Relaxed structures: Ba4InO

Films of Ba4InO with (001) faces were cut to different thicknesses. Each has the bulk's composition, and bare surfaces. Indices refer to the conventional cell of the ordered crystal (I41/a). The in-plane lattice was held at the bulk's, and all atoms relaxed.

Ba4InO (I41/a), relaxed in PBEsol:
{"group": "I4_1/a", "origin": 2, "cell": {"a": 7.488, "c": 17.985}, "sites": [["Ba", "16f", 0.1329, 0.4964, 0.303], ["In", "4a", 0, 0.25, 0.125], ["O", "4b", 0, 0.25, 0.625]]}

Ba4InO (I41/a), relaxed in r2SCAN+rVV10:
{"group": "I4_1/a", "origin": 2, "cell": {"a": 7.543, "c": 18.297}, "sites": [["Ba", "16f", 0.1326, 0.496, 0.3034], ["In", "4a", 0, 0.25, 0.125], ["O", "4b", 0, 0.25, 0.625]]}

The (001) surface of Ba4InO (I41/a), 4.5 Å film, relaxed in r2SCAN:
6
Lattice="7.6024 0 0 0 7.6024 0 0 0 15.5883" pbc="T T F"
Ba 5.352 1.551 6.477
Ba 2.25 6.051 6.477
O 3.801 0 7.794
In 0 3.801 7.794
Ba 2.25 1.551 9.112
Ba 5.352 6.051 9.112

The (001) surface of Ba4InO (I41/a), 4.5 Å film, relaxed in PBEsol:
6
Lattice="7.4884 0 0 0 7.4884 0 0 0 15.5883" pbc="T T F"
Ba 5.268 1.524 6.474
Ba 2.22 5.964 6.474
O 3.744 0 7.794
In 0 3.744 7.794
Ba 2.22 1.524 9.114
Ba 5.268 5.964 9.114

The (001) surface of Ba4InO (I41/a), 4.5 Å film, relaxed in r2SCAN+rVV10:
6
Lattice="7.543 0 0 0 7.543 0 0 0 15.5883" pbc="T T F"
Ba 5.308 1.536 6.46
Ba 2.235 6.007 6.46
O 3.772 0 7.794
In 0 3.772 7.794
Ba 2.235 1.536 9.129
Ba 5.308 6.007 9.129

The (001) surface of Ba4InO (I41/a), 9.0 Å film, relaxed in r2SCAN:
12
Lattice="7.6024 0 0 0 7.6024 0 0 0 20.0847" pbc="T T F"
Ba 5.614 1.288 6.346
Ba 1.989 6.315 6.346
O 3.801 0 7.447
In 0 3.801 7.955
Ba 2.711 1.855 8.954
Ba 4.892 5.748 8.954
Ba 6.512 1.855 11.131
Ba 1.09 5.748 11.131
In 3.801 3.801 12.13
O 0 0 12.638
Ba 1.813 1.288 13.738
Ba 5.79 6.315 13.738

The (001) surface of Ba4InO (I41/a), 9.0 Å film, relaxed in PBEsol:
12
Lattice="7.4884 0 0 0 7.4884 0 0 0 20.0847" pbc="T T F"
Ba 5.535 1.248 6.433
Ba 1.954 6.24 6.433
O 3.744 0 7.507
In 0 3.744 8.018
Ba 2.686 1.839 9.033
Ba 4.803 5.65 9.033
Ba 6.43 1.839 11.052
Ba 1.058 5.65 11.052
In 3.744 3.744 12.067
O 0 0 12.577
Ba 1.79 1.248 13.652
Ba 5.698 6.24 13.652

The (001) surface of Ba4InO (I41/a), 9.0 Å film, relaxed in r2SCAN+rVV10:
12
Lattice="7.543 0 0 0 7.543 0 0 0 20.0847" pbc="T T F"
Ba 5.567 1.285 6.343
Ba 1.976 6.258 6.343
O 3.772 0 7.463
In 0 3.772 7.963
Ba 2.69 1.837 8.974
Ba 4.853 5.706 8.974
Ba 6.462 1.837 11.11
Ba 1.081 5.706 11.11
In 3.772 3.772 12.122
O 0 0 12.622
Ba 1.796 1.285 13.742
Ba 5.747 6.258 13.742

The (001) surface of Ba4InO (I41/a), 13.5 Å film, relaxed in r2SCAN:
18
Lattice="7.6024 0 0 0 7.6024 0 0 0 24.581" pbc="T T F"
Ba 5.617 1.274 6.266
Ba 1.985 6.329 6.266
O 3.801 0 7.381
In 0 3.801 7.857
Ba 2.735 1.847 8.909
Ba 4.868 5.755 8.909
Ba 6.563 1.937 11.021
Ba 1.039 5.665 11.021
O 0 0 12.291
In 3.801 3.801 12.291
Ba 1.937 1.039 13.56
Ba 5.665 6.563 13.56
Ba 5.755 2.735 15.672
Ba 1.847 4.868 15.672
In 3.801 0 16.724
O 0 3.801 17.2
Ba 1.274 1.985 18.315
Ba 6.329 5.617 18.315

The (001) surface of Ba4InO (I41/a), 13.5 Å film, relaxed in PBEsol:
18
Lattice="7.4884 0 0 0 7.4884 0 0 0 24.581" pbc="T T F"
Ba 5.539 1.236 6.426
Ba 1.95 6.253 6.426
O 3.744 0 7.509
In 0 3.744 7.996
Ba 2.707 1.832 9.057
Ba 4.781 5.657 9.057
Ba 6.468 1.91 11.028
Ba 1.021 5.579 11.028
O 0 0 12.291
In 3.744 3.744 12.291
Ba 1.91 1.021 13.553
Ba 5.579 6.468 13.553
Ba 5.657 2.707 15.524
Ba 1.832 4.781 15.524
In 3.744 0 16.585
O 0 3.744 17.072
Ba 1.236 1.95 18.155
Ba 6.253 5.539 18.155

The (001) surface of Ba4InO (I41/a), 13.5 Å film, relaxed in r2SCAN+rVV10:
18
Lattice="7.543 0 0 0 7.543 0 0 0 24.581" pbc="T T F"
Ba 5.567 1.268 6.291
Ba 1.976 6.275 6.291
O 3.772 0 7.429
In 0 3.772 7.884
Ba 2.712 1.829 8.962
Ba 4.831 5.714 8.962
Ba 6.511 1.928 11.02
Ba 1.032 5.615 11.02
O 0 0 12.291
In 3.772 3.772 12.291
Ba 1.928 1.032 13.561
Ba 5.615 6.511 13.561
Ba 5.714 2.712 15.619
Ba 1.829 4.831 15.619
In 3.772 0 16.697
O 0 3.772 17.152
Ba 1.268 1.976 18.29
Ba 6.275 5.567 18.29

The (001) surface of Ba4InO (I41/a), 18.0 Å film, relaxed in r2SCAN:
24
Lattice="7.6024 0 0 0 7.6024 0 0 0 29.0774" pbc="T T F"
Ba 5.62 1.267 6.204
Ba 1.983 6.335 6.204
O 3.801 0 7.317
In 0 3.801 7.8
Ba 2.746 1.849 8.854
Ba 4.857 5.753 8.854
Ba 6.561 1.931 10.939
Ba 1.041 5.672 10.939
O 0 0 12.237
In 3.801 3.801 12.218
Ba 1.937 1.006 13.51
Ba 5.665 6.596 13.51
Ba 5.665 2.795 15.567
Ba 1.937 4.807 15.567
O 0 3.801 16.84
In 3.801 0 16.859
Ba 1.041 1.87 18.138
Ba 6.561 5.732 18.138
Ba 4.857 1.952 20.224
Ba 2.746 5.651 20.224
In 0 0 21.278
O 3.801 3.801 21.761
Ba 1.983 2.534 22.874
Ba 5.62 5.068 22.874

The (001) surface of Ba4InO (I41/a), 18.0 Å film, relaxed in PBEsol:
24
Lattice="7.4884 0 0 0 7.4884 0 0 0 29.0774" pbc="T T F"
Ba 5.542 1.235 6.419
Ba 1.947 6.253 6.419
O 3.744 0 7.497
In 0 3.744 8.002
Ba 2.719 1.832 9.051
Ba 4.769 5.656 9.051
Ba 6.468 1.9 11.017
Ba 1.02 5.589 11.017
O 0 0 12.314
In 3.744 3.744 12.28
Ba 1.908 1.003 13.574
Ba 5.581 6.486 13.574
Ba 5.581 2.742 15.504
Ba 1.908 4.747 15.504
In 3.744 0 16.798
O 0 3.744 16.763
Ba 1.02 1.844 18.06
Ba 6.468 5.644 18.06
Ba 4.769 1.912 20.026
Ba 2.719 5.577 20.026
In 0 0 21.076
O 3.744 3.744 21.58
Ba 1.947 2.509 22.658
Ba 5.542 4.979 22.658

The (001) surface of Ba4InO (I41/a), 18.0 Å film, relaxed in r2SCAN+rVV10:
24
Lattice="7.543 0 0 0 7.543 0 0 0 29.0774" pbc="T T F"
Ba 5.569 1.263 6.246
Ba 1.974 6.28 6.246
O 3.772 0 7.384
In 0 3.772 7.845
Ba 2.722 1.832 8.924
Ba 4.821 5.711 8.924
Ba 6.511 1.92 10.963
Ba 1.032 5.623 10.963
In 3.772 3.772 12.234
O 0 0 12.26
Ba 1.924 1.005 13.541
Ba 5.619 6.538 13.541
Ba 5.619 2.767 15.537
Ba 1.924 4.776 15.537
In 3.772 0 16.843
O 0 3.772 16.817
Ba 1.032 1.852 18.115
Ba 6.511 5.691 18.115
Ba 4.821 1.94 20.153
Ba 2.722 5.603 20.153
In 0 0 21.232
O 3.772 3.772 21.694
Ba 1.974 2.508 22.831
Ba 5.569 5.035 22.831
